Relaxed structures: HfTa

In HfTa, every Hf atom was replaced by Sc, Ti or Nb. Each began in the structure of HfTa, and the atoms and the lattice relaxed within its symmetry.

HfTa (P4/mmm), relaxed in AM05 (VASP):
{"group": "P4/mmm", "cell": {"a": 2.897, "c": 4.637}, "sites": [["Hf", "1a", 0, 0, 0], ["Ta", "1d", 0.5, 0.5, 0.5]]}

HfTa (P4/mmm), relaxed in SCAN (VASP):
{"group": "P4/mmm", "cell": {"a": 2.88, "c": 4.678}, "sites": [["Hf", "1a", 0, 0, 0], ["Ta", "1d", 0.5, 0.5, 0.5]]}

ScTa (P4/mmm), relaxed in AM05 (VASP):
{"group": "P4/mmm", "cell": {"a": 2.853, "c": 4.782}, "sites": [["Sc", "1a", 0, 0, 0], ["Ta", "1d", 0.5, 0.5, 0.5]]}

TiTa (P4/mmm), unstable to distortion according to a learned potential, relaxed in AM05 (VASP):
{"group": "P4/mmm", "cell": {"a": 2.754, "c": 4.549}, "sites": [["Ta", "1d", 0.5, 0.5, 0.5], ["Ti", "1a", 0, 0, 0]]}

NbTa (P4/mmm), unstable to distortion according to a learned potential, relaxed in AM05 (VASP):
{"group": "P4/mmm", "cell": {"a": 2.736, "c": 4.804}, "sites": [["Nb", "1a", 0, 0, 0], ["Ta", "1d", 0.5, 0.5, 0.5]]}

NbTa (P4/mmm), held on the lattice of HfTa, relaxed in PBE (GPAW):
{"group": "P4/mmm", "cell": {"a": 2.949, "c": 4.685}, "sites": [["Nb", "1a", 0, 0, 0], ["Ta", "1d", 0.5, 0.5, 0.5]]}

NbTa (P4/mmm), held on the lattice of HfTa, relaxed in AM05 (VASP):
{"group": "P4/mmm", "cell": {"a": 2.896, "c": 4.638}, "sites": [["Nb", "1a", 0, 0, 0], ["Ta", "1d", 0.5, 0.5, 0.5]]}
